Monoclinic Li2Ga2SeS3 from first principles

Li2Ga2SeS3 was built from CuGaS2 (I-42d) by replacing Cu by Li, then replacing 25% of the S by Se in an ordered pattern.

We optimised the atoms and lattice with plane-wave r2SCAN in our DFT code, keeping the symmetry. We then ran the hybrid HSE06 (our DFT code) on the result. For comparison we relaxed it with PBEsol (our DFT code).

Computing times, on virtual CPUs of a shared AMD EPYC server
Method | k-points | One run
r2SCAN (our DFT code) | 7×7×7 | 2.3 min on 1 CPU
PBEsol (our DFT code) | 7×7×7 | 85 s on 1 CPU
TASK (GPAW) | 7×7×7 | not given
HSE06 (our DFT code) | 4×4×4 | 95 s on 1 CPU
One run is the wall time to compute the 8-atom cell from scratch, at fixed geometry with those k-points, plus any analysis of its bands, orbitals and charges, which differs between methods.

The formation energy's elemental references include the S8 molecule.

The crystal is monoclinic (C2). Its primitive cell in JSON:
{"lattice_angstrom": [[-2.8749, 2.8088, 5.221], [2.8099, -2.8088, 5.1861], [2.8749, 2.8088, -5.221]], "species": ["Se", "S", "S", "S", "Li", "Li", "Ga", "Ga"], "fractional": [[0.6109, 0.625, 0.4859], [0.3702, 0.8487, 0.9691], [0.1427, 0.125, 0.5177], [0.8704, 0.4013, 0.0215], [0.7527, 0.2313, 0.4983], [0.017, 0.0187, 0.0214], [0.2415, 0.7536, 0.4981], [0.4946, 0.4964, 0.988]]}

Band gap (eV): r2SCAN gives 3.35, HSE06 gives 3.91, PBEsol gives 2.74
Formation energy (eV/atom): r2SCAN gives −1.172, PBEsol gives −1.007
Volume per atom (Å³): r2SCAN gives 20.77, PBEsol gives 20.48
Mean static permittivity: r2SCAN gives 7.6, PBEsol gives 8.1
Bulk modulus (GPa): PBEsol gives 45

In r2SCAN the gap is direct; the valence edge is mainly S p and Se p.

At 0 K, r2SCAN finds no imaginary vibration at the zone centre. Its r2SCAN energy of mixing from LiGaS2 and LiGaSe2 in the I-42d structure is +4 meV/atom.